Crystal record: Sr4In2Au6SnGe7 (I-42m)

This crystal was derived from Sr2InAu3Sn4 (P-4m2) by replacing 87.5% of the Sn by Ge in an ordered pattern.

r2SCAN: meta-GGA DFT (our DFT code), gave the structure
PBEsol: plane-wave DFT (our DFT code), relaxed for itself
PET-OMAD-S: machine-learned potential, relaxed for itself
optPBE-vdW: plane-wave DFT (VASP), relaxed for itself

Computing times, on virtual CPUs of a shared AMD EPYC server
Method | k-points | One run
r2SCAN (our DFT code) | 5×5×5 | 2.1 min on 2 CPUs
PBEsol (our DFT code) | 5×5×5 | 2.6 min on 1 CPU
optPBE-vdW (VASP) | 5×5×5 | not given
r2SCAN+SOC (our DFT code) | 5×5×5 | 3.2 min on 6 CPUs
HSE06 (our DFT code) | 5×5×5 | 85 s on 16 CPUs
PET-OMAD-S | n/a | under 1 s on 1 CPU
One run is the wall time to compute the 20-atom cell from scratch, at fixed geometry with those k-points, plus any analysis of its bands, orbitals and charges, which differs between methods.

optPBE-vdW is a nonlocal van der Waals functional whose exchange was fitted to molecular dimers. The density of states is a broadened average over interpolated bands, and can be 20% or more from the value at the Fermi level itself.

data_Sr4In2Au6SnGe7
_symmetry_space_group_name_H-M 'I-42m'
_symmetry_Int_Tables_number 121
_cell_length_a 6.285
_cell_length_b 6.285
_cell_length_c 22.809
_cell_angle_alpha 90
_cell_angle_beta 90
_cell_angle_gamma 90
loop_
_atom_site_label
_atom_site_fract_x
_atom_site_fract_y
_atom_site_fract_z
Sr1 0.25 0.25 0.376
In1 0 0.5 0.25
Ge1 0 0.5 0
Sn1 0 0 0
Ge2 0 0 0.5
Ge3 0.2511 0.2511 0.1785
Au1 0 0 0.2493
Au2 0.2592 0.2592 0.0678

Method | Formation energy (eV/atom) | Volume per atom (Å³) | Bulk modulus (GPa) | Density of states within 0.4 eV of E_F (states/eV per atom)
r2SCAN | −0.503 | 22.52 | n/a | 0.27
PBEsol | −0.512 | 22.03 | n/a | 0.29
PET-OMAD-S | −0.508 | 21.99 | 71 | n/a
optPBE-vdW | −0.469 | 23.59 | n/a | 0.33

It has no band gap in r2SCAN. It has none in HSE06 either.

At 0 K, PET-OMAD-S finds no imaginary vibration in a supercell of 80 atoms.